Relaxed structures: La2Hf3O9

In La2Hf3O9, one Hf atom in 6 was replaced by Sc, V or In. All runs used one cell of 28 atoms, in which the atoms and the lattice relaxed.

La2Hf3O9 (I23), relaxed in r2SCAN:
{"group": "I23", "cell": {"a": 9.41}, "sites": [["Hf", "12e", 0, 0.3352, 0.5], ["La", "8c", 0.1957, 0.1957, 0.1957], ["O", "12d", 0, 0, 0.3586], ["O", "24f", 0.0361, 0.312, 0.7162]]}

La2Hf3O9 (I23), relaxed in r2SCAN+D3(BJ)-ATM:
{"group": "I23", "cell": {"a": 9.372}, "sites": [["Hf", "12e", 0, 0.3344, 0.5], ["La", "8c", 0.1937, 0.1937, 0.1937], ["O", "12d", 0, 0, 0.3578], ["O", "24f", 0.0376, 0.3112, 0.7164]]}

Sc substituting for Hf in La2Hf3O9 (I23), 1 in 6, spin-polarized, relaxed in r2SCAN:
28
Lattice="-4.6804 4.6833 4.684 4.7051 -4.6833 4.7088 4.6804 4.6833 -4.684" pbc="T T T"
O 2.036 5.034 -1.777
O 2.941 2.649 -0.342
O 3.307 0.001 0.013
Hf 4.693 1.55 0.012
O 0 3.349 0
Hf 3.143 4.689 -0.005
O 0 6.016 0
O 6.445 2.649 0.366
Hf 0.003 4.68 1.561
O 2.034 4.327 1.771
La 1.798 1.824 1.866
O 5.059 -1.746 2.045
O 4.344 1.745 2.034
O -0.354 2.938 2.664
O 0.361 6.428 2.675
O 2.671 -0.356 2.938
La -2.812 2.864 2.913
Hf 4.702 -0.003 3.148
O 0.025 0.028 3.367
O 1.805 2.026 4.35
Hf 1.563 0.006 4.714
Sc 0.012 3.09 4.696
O 1.398 4.684 4.696
O -1.78 2.026 5.043
O 0 0.028 6.025
O 2.67 0.351 6.486
La 2.836 2.864 6.48
La -1.774 1.824 7.527

Sc substituting for Hf in La2Hf3O9 (I23), 1 in 6, spin-polarized, relaxed in PBEsol:
28
Lattice="-4.6532 4.6459 4.6417 4.6671 -4.6459 4.6557 4.6532 4.6459 -4.6417" pbc="T T T"
O 2.028 5.009 -1.775
O 2.896 2.624 -0.354
O 6.028 -0.01 0.027
Hf 4.66 1.513 0.007
O 0 3.31 0
Hf 3.113 4.649 -0.005
O 0 5.981 0
O 6.425 2.624 0.368
Hf 0.002 4.645 1.562
La 1.787 1.802 1.828
O 2.026 4.283 1.771
O 5.03 -1.763 2.039
O 4.297 1.762 2.024
O -0.363 2.882 2.617
O 0.37 6.408 2.632
O 2.641 -0.363 2.885
La -2.792 2.86 2.896
Hf 4.665 -0.001 3.094
O 0.017 0.028 3.314
O 1.806 2.015 4.29
Sc 0.007 3.075 4.649
O -1.361 4.636 4.628
Hf 1.554 0.003 4.661
O -1.792 2.015 5.008
O -0.003 0.028 5.983
O 2.639 0.363 6.43
La 2.806 2.86 6.401
La -1.773 1.802 7.469

Sc substituting for Hf in La2Hf3O9 (I23), 1 in 6, spin-polarized, relaxed in r2SCAN+D3(BJ)-ATM:
28
Lattice="-4.6627 4.6626 4.6665 4.6854 -4.6626 4.6892 4.6627 4.6626 -4.6665" pbc="T T T"
O 2.03 5.025 -1.777
O 2.92 2.635 -0.353
O 3.286 0.002 0.015
Hf 4.674 1.548 0.011
O 0 3.326 0
Hf 3.123 4.669 -0.005
O 0 5.997 0
O 6.428 2.635 0.376
Hf 0.003 4.658 1.562
La 1.774 1.797 1.838
O 2.028 4.295 1.771
O 5.052 -1.745 2.037
O 4.315 1.746 2.028
O -0.366 2.918 2.652
O 0.37 6.408 2.661
O 2.658 -0.368 2.919
La -2.821 2.87 2.919
Hf 4.682 -0.004 3.127
O 0.023 0.025 3.347
O 1.804 2.02 4.319
Hf 1.562 0.007 4.695
Sc 0.011 3.073 4.678
O 1.4 4.664 4.674
O -1.781 2.02 5.037
O 0 0.025 6.008
La 2.844 2.87 6.437
O 2.656 0.363 6.467
La -1.751 1.797 7.518

V substituting for Hf in La2Hf3O9 (I23), 1 in 6, spin-polarized, relaxed in r2SCAN:
28
Lattice="-4.7672 4.6782 4.6644 4.6671 -4.6782 4.5645 4.7672 4.6782 -4.6644" pbc="T T T"
O 2.028 5.009 -1.777
O 4.707 4.607 -1.397
O 2.935 2.615 -0.385
Hf 4.717 1.556 -0.05
O 0 3.326 0
Hf 3.188 4.674 -0.044
O 0 6.015 0
O 6.499 2.615 0.285
O 4.727 4.607 1.298
Hf -0.003 4.694 1.546
O 2.037 4.357 1.718
O 4.973 -1.727 1.806
La 1.807 1.878 1.825
O 4.324 1.77 1.954
O 0.343 6.448 2.611
La 2.86 -2.8 2.74
O 2.63 -0.321 2.847
O -0.306 2.951 2.758
La -2.859 2.89 2.933
Hf 4.67 0.016 3.019
O 1.666 2.019 4.288
Hf 1.479 -0.004 4.609
V -0.05 3.24 4.614
O -1.335 4.587 4.615
O 1.235 4.587 4.614
O -1.766 2.019 4.941
O 2.639 0.331 6.341
La 2.759 2.89 6.296

V substituting for Hf in La2Hf3O9 (I23), 1 in 6, spin-polarized, relaxed in PBEsol:
28
Lattice="-4.7413 4.6403 4.647 4.6146 -4.6403 4.5198 4.7413 4.6403 -4.647" pbc="T T T"
O 2.023 4.991 -1.79
O 4.66 4.542 -1.408
O 2.88 2.585 -0.401
Hf 4.678 1.556 -0.064
O 0 3.289 0
Hf 3.155 4.636 -0.045
O 0 5.972 0
O 6.476 2.585 0.274
O 4.696 4.542 1.281
Hf -0.008 4.658 1.543
O 2.028 4.315 1.73
O 4.94 -1.737 1.792
La 1.783 1.867 1.792
O 4.268 1.778 1.932
O 0.347 6.418 2.588
La 2.832 -2.774 2.728
O -0.325 2.903 2.728
O 2.587 -0.325 2.79
La -2.839 2.881 2.917
Hf 4.623 0.018 2.977
O 1.641 2.013 4.236
Hf 1.46 -0.004 4.565
V -0.063 3.202 4.583
O -1.34 4.546 4.582
O 1.214 4.546 4.585
O -1.768 2.013 4.931
O 2.591 0.35 6.31
La 2.712 2.881 6.25

V substituting for Hf in La2Hf3O9 (I23), 1 in 6, spin-polarized, relaxed in r2SCAN+D3(BJ)-ATM:
28
Lattice="-4.7469 4.6591 4.6435 4.6492 -4.6591 4.546 4.7469 4.6591 -4.6435" pbc="T T T"
O 2.022 5.005 -1.778
O 4.689 4.588 -1.398
O 2.915 2.604 -0.399
Hf 4.698 1.558 -0.049
O 0 3.303 0
Hf 3.169 4.658 -0.045
O 0 5.995 0
O 6.481 2.604 0.302
O 4.707 4.588 1.301
Hf -0.001 4.674 1.547
O 2.032 4.324 1.716
O 4.969 -1.728 1.801
La 1.78 1.847 1.793
O 4.292 1.771 1.95
O 0.357 6.431 2.596
O -0.32 2.931 2.745
La 2.869 -2.812 2.753
O 2.618 -0.335 2.83
La -2.869 2.894 2.936
Hf 4.65 0.015 2.999
O 1.665 2.014 4.255
Hf 1.48 -0.001 4.591
V -0.049 3.222 4.595
O -1.335 4.572 4.605
O 1.237 4.572 4.584
O -1.763 2.014 4.935
O 2.627 0.346 6.324
La 2.771 2.894 6.253

In substituting for Hf in La2Hf3O9 (I23), 1 in 6, spin-polarized, relaxed in r2SCAN:
28
Lattice="-4.7185 4.7493 4.7305 4.7072 -4.7493 4.7193 4.7185 4.7493 -4.7305" pbc="T T T"
O 2.054 5.066 -1.783
O 4.705 4.693 -1.311
O 2.891 2.685 -0.299
Hf 4.713 1.701 -0.006
O 0 3.451 0
Hf 3.144 4.746 0.01
O 0 6.068 0
O 5.937 0.062 0.107
O 6.535 2.685 0.287
O 4.72 4.693 1.3
Hf -0.009 4.763 1.571
O 2.036 4.429 1.806
La 1.831 1.936 1.899
O 4.395 1.801 2.04
O 5.046 -1.815 2.11
O -0.339 2.934 2.61
O 0.312 6.55 2.679
La 2.876 -2.813 2.821
La -2.801 2.844 2.846
O 2.671 -0.32 2.913
Hf 4.716 0.014 3.148
O 1.826 2.02 4.389
O -1.23 4.811 4.612
Hf 1.564 -0.003 4.709
In -0.006 3.06 4.725
O -1.837 2.02 5.061
O 2.653 0.317 6.502
La 2.79 2.844 6.604

In substituting for Hf in La2Hf3O9 (I23), 1 in 6, spin-polarized, relaxed in PBEsol:
28
Lattice="-4.6897 4.6501 4.6982 4.6528 -4.6501 4.6613 4.6897 4.6501 -4.6982" pbc="T T T"
O 2.033 5.02 -1.759
O 4.656 4.614 -1.346
O 2.88 2.621 -0.358
Hf 4.671 1.547 -0.018
O 0 3.307 0
Hf 3.12 4.646 0.01
O 0 5.978 0
O 6.072 0.041 0.115
O 6.462 2.621 0.321
O 4.686 4.614 1.309
Hf -0.008 4.674 1.56
La 7.453 -1.761 1.774
La 1.789 1.822 1.792
O 2.02 4.285 1.787
O 4.288 1.755 1.997
O 5.035 -1.787 2.089
O -0.382 2.863 2.573
O 0.365 6.406 2.665
La 2.864 -2.828 2.869
O 2.632 -0.366 2.875
La -2.8 2.889 2.887
Hf 4.661 0.024 3.101
O 1.811 2.002 4.284
O -1.419 4.691 4.546
Hf 1.532 -0.004 4.651
In -0.018 3.056 4.68
O -1.848 2.002 5.075
O 2.62 0.37 6.42

In substituting for Hf in La2Hf3O9 (I23), 1 in 6, spin-polarized, relaxed in r2SCAN+D3(BJ)-ATM:
28
Lattice="-4.6959 4.7242 4.7086 4.6892 -4.7242 4.7018 4.6959 4.7242 -4.7086" pbc="T T T"
O 2.048 5.058 -1.781
O 4.686 4.67 -1.311
O 2.872 2.668 -0.314
Hf 4.693 1.695 -0.003
O 0 3.425 0
Hf 3.123 4.722 0.011
O 0 6.045 0
O 5.929 0.062 0.113
O 6.513 2.668 0.307
O 4.699 4.67 1.304
Hf -0.009 4.737 1.572
O 2.03 4.388 1.807
La 1.8 1.897 1.868
O 4.358 1.795 2.034
O 5.043 -1.812 2.102
O -0.354 2.912 2.599
O 0.331 6.52 2.667
La 2.889 -2.827 2.834
O 2.66 -0.336 2.895
La -2.812 2.853 2.859
Hf 4.698 0.012 3.13
O 1.829 2.014 4.352
O -1.24 4.786 4.588
Hf 1.566 -0.002 4.691
In -0.003 3.041 4.705
O -1.835 2.014 5.058
O 2.641 0.334 6.483
La 2.806 2.853 6.551
